Relaxed structures from a DFT study of H on O's site in Sc2O3 (Ia-3)

They can include metastable forms and reference structures, such as a clean host or a free molecule. Learned potentials proposed many of the starting structures, and made any amorphous part.

A periodic cell (HO47Sc32, charge -1), relaxed in DD-RSH-CAM:
80
Lattice="0 0 -9.8336 0 9.8336 0 9.8336 0 0" pbc="T T T"
Sc 9.816 4.913 -9.818
O 3.524 1.3 -8.902
O 6.306 3.619 -8.919
O 1.372 6.229 -8.883
O 8.442 8.537 -8.899
O 5.854 6.295 -8.559
O 6.216 0.936 -8.478
O 8.896 1.382 -8.54
O 0.936 3.527 -8.531
O 3.624 3.977 -8.478
O 3.969 8.463 -8.546
O 8.529 5.873 -8.441
O 1.286 8.912 -8.437
Sc 4.926 2.459 -7.751
Sc 0.003 7.365 -7.732
Sc 2.809 0.015 -7.36
Sc 2.114 4.935 -7.393
Sc 7.035 4.902 -7.394
Sc 7.714 9.826 -7.401
Sc 0.008 2.45 -7.02
Sc 4.918 7.378 -7.049
O 4.021 1.365 -6.251
O 8.56 3.943 -6.307
O 3.638 5.873 -6.323
O 6.211 8.878 -6.317
O 1.296 0.955 -6.19
O 5.882 3.537 -6.242
O 0.956 6.299 -6.21
O 8.871 8.419 -6.225
O 8.442 1.262 -5.874
O 1.429 3.634 -5.936
O 6.324 6.211 -5.896
O 3.529 8.536 -5.877
Sc 9.784 9.748 -4.964
Sc 2.484 2.241 -4.895
Sc 7.376 2.796 -4.931
Sc 0.072 4.828 -4.852
Sc 4.96 4.942 -4.935
Sc 2.462 7.026 -4.925
Sc 7.363 7.695 -4.915
Sc 4.902 9.832 -4.94
O 3.686 3.621 -4.085
O 6.287 1.282 -3.988
O 8.457 6.18 -3.972
O 1.383 8.571 -3.991
O 3.586 0.925 -3.573
O 8.835 3.495 -3.638
O 3.967 6.284 -3.644
O 5.843 8.43 -3.638
O 8.509 8.841 -3.55
H 0.58 1.085 -3.473
O 6.232 3.972 -3.542
O 1.294 5.91 -3.533
Sc 4.925 2.45 -2.839
Sc 9.827 7.371 -2.809
Sc 2.73 4.763 -2.56
Sc 2.115 0.01 -2.453
Sc 7.729 4.903 -2.464
Sc 7.022 9.823 -2.465
Sc 0.116 2.541 -2.168
Sc 4.884 7.347 -2.119
O 8.508 0.901 -1.369
O 6.206 5.856 -1.405
O 3.606 8.899 -1.395
O 5.851 1.377 -1.316
O 3.974 3.521 -1.333
O 1.3 4.066 -1.266
O 8.877 6.312 -1.292
O 0.943 8.447 -1.294
O 1.376 1.31 -0.97
O 8.463 3.629 -0.952
O 3.534 6.22 -0.934
O 6.277 8.53 -0.95
Sc 4.907 0.005 -0.015
Sc 9.818 0.009 -0.033
Sc 7.4 2.098 -0.037
Sc 2.454 2.828 -0.013
Sc 4.899 4.922 -0.038
Sc 7.364 7.025 -0.013
Sc 2.456 7.721 -0.01

A periodic cell (HO47Sc32, net moment 1 μB), relaxed in DD-RSH-CAM:
80
Lattice="0 0 -9.8336 0 9.8336 0 9.8336 0 0" pbc="T T T"
Sc 9.831 4.92 -9.816
Sc 2.461 7.713 -9.824
O 3.53 1.297 -8.894
O 6.308 3.622 -8.908
O 1.381 6.221 -8.875
O 8.454 8.544 -8.901
O 6.216 0.944 -8.468
O 8.899 1.38 -8.542
O 0.944 3.527 -8.526
O 3.626 3.977 -8.463
O 5.858 6.298 -8.549
O 3.97 8.461 -8.539
O 8.536 5.872 -8.445
O 1.292 8.912 -8.441
Sc 4.929 2.467 -7.742
Sc 0.004 7.369 -7.735
Sc 2.808 0.01 -7.366
Sc 2.113 4.924 -7.379
Sc 7.033 4.911 -7.385
Sc 7.714 9.832 -7.397
Sc 0.005 2.452 -7.018
Sc 4.917 7.377 -7.036
O 8.553 3.955 -6.303
O 3.63 5.869 -6.306
O 6.205 8.892 -6.304
O 1.295 0.949 -6.21
O 3.99 1.395 -6.224
O 5.876 3.538 -6.226
O 0.949 6.305 -6.207
O 8.87 8.426 -6.226
O 8.451 1.268 -5.865
O 1.403 3.629 -5.887
O 6.312 6.215 -5.879
O 3.531 8.544 -5.868
Sc 9.792 9.743 -4.978
Sc 4.905 0 -4.923
Sc 2.505 2.188 -4.929
Sc 7.378 2.799 -4.922
Sc 0.028 4.89 -4.894
Sc 4.948 4.934 -4.924
Sc 2.466 7.027 -4.92
Sc 7.357 7.71 -4.912
O 6.282 1.289 -3.982
O 3.628 3.634 -4.032
O 8.453 6.197 -3.972
O 1.38 8.573 -3.975
O 3.563 0.952 -3.551
H 0.796 1.255 -3.577
O 8.882 3.51 -3.638
O 3.973 6.298 -3.632
O 5.845 8.446 -3.628
O 6.234 3.97 -3.538
O 1.295 5.889 -3.536
O 8.527 8.867 -3.549
Sc 4.927 2.462 -2.822
Sc 9.829 7.37 -2.805
Sc 7.025 0 -2.463
Sc 2.781 4.859 -2.497
Sc 7.731 4.912 -2.46
Sc 2.139 9.791 -2.428
Sc 0.053 2.528 -2.121
Sc 4.91 7.354 -2.111
O 8.533 0.928 -1.382
O 6.214 5.857 -1.392
O 3.62 8.886 -1.383
O 5.857 1.378 -1.306
O 3.972 3.526 -1.315
O 1.304 4.042 -1.295
O 8.887 6.306 -1.292
O 0.953 8.44 -1.285
O 1.394 1.305 -1.012
O 8.469 3.627 -0.951
O 3.531 6.207 -0.947
O 6.291 8.536 -0.948
Sc 4.92 0.004 -0.002
Sc 9.828 0.008 -0.022
Sc 7.392 2.104 -0.023
Sc 2.462 2.823 -0.002
Sc 4.913 4.918 -0.018
Sc 7.372 7.026 -0.006
